Crystal record: NbMoCo (I4mm)

This crystal was modelled from WMoCo (Imm2; itself made from W by substitution) by replacing W by Nb.

Method
PBEsol: plane-wave DFT (our DFT code), gave the structure
r2SCAN: meta-GGA DFT (our DFT code), relaxed for itself

Computing times, on virtual CPUs of a shared AMD EPYC server
Method | k-points | One run
PBEsol (our DFT code) | 15×15×15 | 53 s on 1 CPU
r2SCAN (our DFT code) | 15×15×15 | 76 s on 1 CPU
r2SCAN-L (VASP) | 15×15×15 | not given
RPA@r2SCAN (VASP) | n/a | not given
One run is the wall time to compute the 3-atom cell from scratch, at fixed geometry with those k-points, plus any analysis of its bands, orbitals and charges, which differs between methods. The RPA's time for a cell covers about twenty starts of its program, on the primitive cell and several k-meshes, which count as one run.

The cell's proportions changed by 69% as it relaxed. A machine-learned potential finds that this structure, once disturbed, distorts and gains at least 6 meV per atom. The properties listed below are for a state with no moment on Co. The Fermi velocity is from interpolated bands, which at times puts it 10 to 20% too low. The density of states is a broadened average over interpolated bands, and can be 20% or more from the value at the Fermi level itself.

Structure
The crystal is tetragonal (I4mm). Its primitive cell in POSCAR format:
NbMoCo
1.0
-2.6746 0 0
0 2.6746 0
1.3373 -1.3373 -5.9522
Co Mo Nb
1 1 1
Direct
0.6615 0.6615 0.323
0.0179 0.0179 0.0358
0.3206 0.3206 0.6412

Properties
Formation energy (eV/atom): PBEsol gives 0.012, r2SCAN gives 0.118
Volume per atom (Å³): PBEsol gives 14.19, r2SCAN gives 14.46
Density of states at E_F (states/eV per atom): PBEsol gives 1.02, r2SCAN gives 0.97
Highest phonon at Γ (cm⁻¹): PBEsol gives 261, r2SCAN gives 258
Mean Fermi velocity (10⁵ m/s): PBEsol gives 3.6, r2SCAN gives 3.9

It has no band gap in PBEsol, and the states at the Fermi level are mainly Co d, Nb d and Mo d. The machine-learned potential SevenNet-0 has no result, as it relaxes the parent to another structure.

Stability
At 0 K, PBEsol finds it unstable against strain. The RPA's numerical error is about 5 meV per atom in a crystal with a clear gap and 15 in one without, or at times three times that, so it doesn't resolve smaller differences. Its formation energies count from magnetic elements whose own energies can be 0.1 to 0.2 eV per atom off. In RPA@r2SCAN (VASP), at the PBEsol geometry and so with some strain energy, this crystal's formation energy from the elements is 0.087 eV/atom.